Y2AgO4 (I4/mmm)

This crystal was built from La2AuO4 (I4/mmm) by replacing La by Y, then replacing Au by Ag.

Method
The geometry is from PBEsol (VASP, 520 eV cutoff) under symmetry constraints. Values from the machine-learned potential MACE-MPA-0 follow a separate relaxation.

Computing times, on virtual CPUs of a shared server
Method | k-points | One run
PBEsol (VASP) | 9×9×9 | not given
r2SCAN (GPAW) | 9×9×9 | 7.4 min on 8 CPUs
MACE-MPA-0 | n/a | under 1 s on 1 CPU
One run is the wall time to compute the 7-atom cell from scratch, at fixed geometry with those k-points, plus any analysis of its bands, orbitals and charges, which differs between methods.

A machine-learned potential finds that this structure, once disturbed, distorts and gains at least 116 meV per atom. The density of states is a broadened average over interpolated bands, and can be 20% or more from the value at the Fermi level itself. The orbitals' densities at the program's own Fermi level add up to more than the PBEsol density of states. Two such values in three are over 10% too low, and some by half.

Properties
Formation energy (eV/atom): PBEsol gives −2.582, MACE-MPA-0 gives −2.589
Volume per atom (Å³): PBEsol gives 13.02, MACE-MPA-0 gives 13.68
Bulk modulus (GPa): MACE-MPA-0 gives 146
Density of states at E_F (states/eV per atom): PBEsol gives 0.07

It has no band gap in PBEsol, and the states at the Fermi level are mainly Ag d and O p.

Stability
At 0 K, MACE-MPA-0 finds it unstable, with imaginary vibration at the zone centre (down to 129i cm⁻¹).

Structure
The crystal is tetragonal (I4/mmm). Its primitive cell in JSON:
{"lattice_angstrom": [[0.0, -3.9963, 0.0], [-3.9963, 0.0, 0.0], [1.9981, -1.9981, -5.7087]], "species": ["O", "O", "O", "O", "Y", "Y", "Ag"], "fractional": [[0.25, 0.25, 0.5], [0.75, 0.75, 0.5], [0.5, 0.0, 0.0], [0.0, 0.5, 0.0], [0.8449, 0.1551, 0.3102], [0.1551, 0.8449, 0.6898], [0.5, 0.5, 0.0]]}